Crystal record: Sr2NiPd (P63/mmc)

Sr2NiPd was derived from Sr2NiCu (P63/mmc) by replacing Cu by Pd.

The geometry is from r2SCAN (500 eV cutoff) under symmetry constraints. Values from the hybrid HSE06, PBEsol and the machine-learned potential MACE-MPA-0 follow a separate relaxation.

Computing times, on virtual CPUs of a shared Intel Xeon server
Method | k-points | One run
r2SCAN | 11×11×3 | 2.2 min on 2 CPUs
PBEsol | 11×11×3 | 2.6 min on 1 CPU
r2SCAN+rVV10 | 11×11×3 | 84 s on 2 CPUs
HSE06 | 9×9×3 | 95 s on 16 CPUs
MACE-MPA-0 | n/a | under 1 s on 1 CPU
One run is the wall time to compute the 8-atom cell from scratch, at fixed geometry with those k-points, plus any analysis of its bands, orbitals and charges, which differs between methods.

r2SCAN tends to overstate a metal's moments. HSE06 tends to make a metal's bands too wide and its moments too large, so a GGA is often nearer to measurement. The density of states is a broadened average over interpolated bands, and can be 20% or more from the value at the Fermi level itself. The spins were started parallel, and another order may lie lower.

data_Sr2NiPd
_symmetry_space_group_name_H-M 'P63/mmc'
_symmetry_Int_Tables_number 194
_cell_length_a 4.258
_cell_length_b 4.258
_cell_length_c 15.905
_cell_angle_alpha 90
_cell_angle_beta 90
_cell_angle_gamma 120
loop_
_atom_site_label
_atom_site_fract_x
_atom_site_fract_y
_atom_site_fract_z
Ni1 0 0 0.25
Pd1 0.3333 0.6667 0.25
Sr1 0.6667 0.3333 0.1248

Property | r2SCAN | HSE06 | PBEsol | MACE-MPA-0
Formation energy (eV/atom) | −0.289 | −0.318 | −0.265 | −0.305
Spin moment per atom (μB) | 0.07 | 0.08 | 0.05 | n/a
Volume per atom (Å³) | 31.21 | 31.82 | 29.99 | 30.97
Bulk modulus (GPa) | 27 | n/a | 27 | 28
Density of states at E_F (states/eV per atom) | 0.56 | 0.42 | 0.77 | n/a
Shear modulus (GPa) | 11 | n/a | 12 | 13
Highest phonon at Γ (cm⁻¹) | n/a | n/a | 233 | 183

It has no band gap in r2SCAN. It has none in HSE06 either.

At 0 K, PBEsol finds no imaginary vibration at the zone centre.